Computed properties of Sn2C3Si3 (Cmm2)

This crystal was modelled from Sn2Ge3Si3 (Cmm2; itself made from Si by substitution) by replacing Ge by C.

The DFT code relaxed the cell in PBEsol, with the DFT code's soft PAW datasets, plane waves to 420 eV, Gaussian smearing of 0.1 eV. A copy was also relaxed with the hybrid HSE06 and r2SCAN.

Computing times, on virtual CPUs of a shared AMD EPYC server
Method | k-points | One run
PBEsol | 7×7×7 | 35 s on 1 CPU
r2SCAN | 7×7×7 | 31 s on 1 CPU
HSE06 | 6×6×6 | 98 s on 2 CPUs
One run is the wall time to compute the 8-atom cell from scratch, at fixed geometry with those k-points, plus any analysis of its bands, orbitals and charges, which differs between methods.

The cell's proportions changed by 60% as it relaxed. A machine-learned potential finds that this structure, once disturbed, distorts and gains at least 117 meV per atom. The formation energy's elemental references include diamond-cubic C. HSE06 tends to make a metal's bands too wide and its moments too large, so a GGA is often nearer to measurement. The density of states is a broadened average over interpolated bands, and can be 20% or more from the value at the Fermi level itself.

The crystal is orthorhombic (Cmm2). Its primitive cell in extended XYZ format, in Å:
8
Lattice="2.8457 -3.3796 0 2.8457 3.3796 0 0 0 6.4564" pbc="T T T"
Si 2.846 -1.263 4.314
Si 2.846 1.263 4.314
Si 0 0 3.08
C 2.846 0 2.674
C 1.553 0 2.026
C 4.138 0 2.026
Sn 1.423 1.69 0.468
Sn 1.423 -1.69 0.468

At 0 K, PBEsol finds it unstable, with imaginary vibration at the zone centre (down to 137i cm⁻¹). In PBEsol it is unstable against its elements.

Formation energy (eV/atom): PBEsol gives 0.614, HSE06 gives 0.761, r2SCAN gives 0.690
Volume per atom (Å³): PBEsol gives 15.52, HSE06 gives 15.59, r2SCAN gives 15.89
Density of states at E_F (states/eV per atom): PBEsol gives 0.31, HSE06 gives 0.25, r2SCAN gives 0.31
Highest phonon at Γ (cm⁻¹): PBEsol gives 1212, HSE06 gives 1208, r2SCAN gives 1171

It has no band gap in PBEsol. It has none in HSE06 either. The machine-learned potential PET-MAD-S 1.6 has no result, as it relaxes the crystal to another structure.